Relaxed structures: YN

In YN, one N atom in 16 was replaced by C, O or P. All runs used one cell of 32 atoms, in which the atoms and the lattice relaxed.

YN (Fm-3m), relaxed in LAK (VASP):
{"group": "Fm-3m", "cell": {"a": 4.936}, "sites": [["N", "4b", 0, 0, 0.5], ["Y", "4a", 0, 0, 0]]}

C substituting for N in YN (Fm-3m), 1 in 16, spin-polarized, relaxed in PBE (VASP):
{"group": "Im-3m", "cell": {"a": 9.832}, "sites": [["C", "2a", 0, 0, 0], ["N", "6b", 0, 0, 0.5], ["N", "24h", 0, 0.251, 0.251], ["Y", "8c", 0.25, 0.25, 0.25], ["Y", "12d", 0, 0.25, 0.5], ["Y", "12e", 0, 0, 0.2523]]}

O substituting for N in YN (Fm-3m), 1 in 16, relaxed in PBE (VASP):
{"group": "Im-3m", "cell": {"a": 9.793}, "sites": [["N", "6b", 0, 0, 0.5], ["N", "24h", 0, 0.2488, 0.2488], ["O", "2a", 0, 0, 0], ["Y", "8c", 0.25, 0.25, 0.25], ["Y", "12d", 0, 0.25, 0.5], ["Y", "12e", 0, 0, 0.2538]]}

P substituting for N in YN (Fm-3m), 1 in 16, relaxed in PBE (VASP):
{"group": "Im-3m", "cell": {"a": 9.918}, "sites": [["N", "6b", 0, 0, 0.5], ["N", "24h", 0, 0.2527, 0.2527], ["P", "2a", 0, 0, 0], ["Y", "8c", 0.25, 0.25, 0.25], ["Y", "12d", 0, 0.25, 0.5], ["Y", "12e", 0, 0, 0.2637]]}

P substituting for N in YN (Fm-3m), 1 in 16, relaxed in LAK (VASP):
{"group": "Im-3m", "cell": {"a": 9.984}, "sites": [["N", "6b", 0, 0, 0.5], ["N", "24h", 0, 0.2529, 0.2529], ["P", "2a", 0, 0, 0], ["Y", "8c", 0.25, 0.25, 0.25], ["Y", "12d", 0, 0.25, 0.5], ["Y", "12e", 0, 0, 0.2638]]}
